Computed properties of CuBiSe2O6 (Pm)

CuBiSe2O6 was modelled from CuInSe2O6 (Pm; itself made from PbSeO3 by substitution) by replacing In by Bi.

We optimised the atoms and lattice with plane-wave LDA in VASP, keeping the symmetry. We then ran the hybrid HSE06 (VASP) and local-orbital PBE+U (GPAW; U = 5.0 eV on Cu 3d) on the result.

Computing times, on virtual CPUs of a shared server
Method | k-points | One run
LDA (VASP) | 10×6×5 | not given
PBE+U (GPAW) | 10×6×5 | 7.1 min on 2 CPUs
r2SCAN (VASP) | 10×6×5 | not given
HSE06 (VASP) | 6×3×3 | not given
One run is the wall time to compute the 10-atom cell from scratch, at fixed geometry with those k-points, plus any analysis of its bands, orbitals and charges, which differs between methods.

A machine-learned potential finds that this structure, once disturbed, distorts and gains at least 5 meV per atom. Spin-orbit coupling is left out of the properties listed below, though the crystal holds Bi.

Monoclinic, Pm (No. 6), with a = 3.586 Å, b = 5.953 Å, c = 6.830 Å, β = 92.1°
O 2c (0.261, 0.263, 0.304), 2c (0.826, 0.203, 0.670), 1b (0.281, 1/2, 0.964), 1a (0.765, 0, 0.019)
Cu 1b (0.893, 1/2, 0.712)
Se 1a (0.042, 0, 0.823), 1b (0.067, 1/2, 0.177)
Bi 1a (0.777, 0, 0.358)

Cu has 3 O at 1.81 to 2.18 Å; Bi has 7 O at 2.31 to 2.45 Å; Se has 3 O at 1.67 to 1.78 Å.

At 0 K, LDA finds a vibration that is very soft or unstable.

Property | Method and value
Band gap (eV) | LDA gives 0.45, HSE06 gives 1.09, PBE+U gives 0.49
Formation energy (eV/atom) | LDA gives −1.044
Volume per atom (Å³) | LDA gives 14.57
Harmonic-mean electron mass (m_e) | LDA gives 0.731, PBE+U gives 0.758
Harmonic-mean hole mass (m_e) | LDA gives 2.51, PBE+U gives 2.26
Highest TO phonon at Γ (cm⁻¹) | LDA gives 806

In LDA the gap is indirect; the valence edge is mainly Cu d; the conduction edge is mainly Bi p, O p and Cu d. The machine-learned potential SevenNet-l3i5 disagrees on the volume per atom, giving 16.66 Å³.